Relaxed structures: Zr2AlC

The amount of B in Zr2AlC was varied, by putting it in place of one C atom in cells of 32 and 16 atoms. In each cell the atoms and the lattice relaxed.

Zr2AlC (P63/mmc), relaxed in PW91 (GPAW):
{"group": "P6_3/mmc", "cell": {"a": 3.317, "c": 14.576}, "sites": [["Al", "2d", "1/3", "2/3", 0.75], ["C", "2a", 0, 0, 0], ["Zr", "4f", "1/3", "2/3", 0.0864]]}

B substituting for C in Zr2AlC (P63/mmc), 12.5% B, relaxed in r2SCAN (VASP):
{"group": "P-3m1", "cell": {"a": 6.661, "c": 14.614}, "sites": [["Al", "2d", "1/3", "2/3", 0.2517], ["Al", "6i", 0.1753, 0.3505, 0.7494], ["B", "1a", 0, 0, 0], ["C", "1b", 0, 0, 0.5], ["C", "3e", 0, 0.5, 0], ["C", "3f", 0, 0.5, 0.5], ["Zr", "2d", "1/3", "2/3", 0.5851], ["Zr", "2d", "1/3", "2/3", 0.9148], ["Zr", "6i", 0.1665, 0.3331, 0.413], ["Zr", "6i", 0.1693, 0.3387, 0.0885]]}

B substituting for C in Zr2AlC (P63/mmc), 12.5% B, relaxed in PBEsol (VASP):
{"group": "P-3m1", "cell": {"a": 6.602, "c": 14.551}, "sites": [["Al", "2d", "1/3", "2/3", 0.2519], ["Al", "6i", 0.1715, 0.3429, 0.7495], ["B", "1a", 0, 0, 0], ["C", "1b", 0, 0, 0.5], ["C", "3e", 0, 0.5, 0], ["C", "3f", 0, 0.5, 0.5], ["Zr", "2d", "1/3", "2/3", 0.5854], ["Zr", "2d", "1/3", "2/3", 0.9146], ["Zr", "6i", 0.1665, 0.3331, 0.4136], ["Zr", "6i", 0.1697, 0.3395, 0.088]]}

B substituting for C in Zr2AlC (P63/mmc), 25% B, relaxed in r2SCAN (VASP):
16
Lattice="3.34 0 0 -1.67 2.8925 0 0 0 29.3073" pbc="T T T"
B 0 0 0
Zr 0 1.928 1.342
Al 1.67 0.964 3.752
Zr 0 1.928 6.122
C 0 0 7.389
Zr 1.67 0.964 8.649
Al 0 1.928 11.022
Zr 1.67 0.964 13.392
C 0 0 14.654
Zr 0 1.928 15.916
Al 1.67 0.964 18.286
Zr 0 1.928 20.658
C 0 0 21.918
Zr 1.67 0.964 23.185
Al 0 1.928 25.555
Zr 1.67 0.964 27.965

B substituting for C in Zr2AlC (P63/mmc), 25% B, relaxed in PBEsol (VASP):
16
Lattice="3.3097 0 0 -1.6549 2.8663 0 0 0 29.1592" pbc="T T T"
B 0 0 0
Zr 0 1.911 1.34
Al 1.655 0.955 3.731
Zr 0 1.911 6.094
C 0 0 7.35
Zr 1.655 0.955 8.602
Al 0 1.911 10.965
Zr 1.655 0.955 13.327
C 0 0 14.58
Zr 0 1.911 15.832
Al 1.655 0.955 18.194
Zr 0 1.911 20.558
C 0 0 21.809
Zr 1.655 0.955 23.066
Al 0 1.911 25.428
Zr 1.655 0.955 27.819

B substituting for C in Zr2AlC (P63/mmc), 25% B, relaxed in PW91 (GPAW):
16
Lattice="3.3365 0 0 -1.6683 2.8895 0 0 0 29.2904" pbc="T T T"
B 0 0 0
Zr 0 1.926 1.342
Al 1.668 0.963 3.75
Zr 0 1.926 6.124
C 0 0 7.385
Zr 1.668 0.963 8.641
Al 0 1.926 11.016
Zr 1.668 0.963 13.388
C 0 0 14.645
Zr 0 1.926 15.902
Al 1.668 0.963 18.275
Zr 0 1.926 20.65
C 0 0 21.905
Zr 1.668 0.963 23.167
Al 0 1.926 25.54
Zr 1.668 0.963 27.949
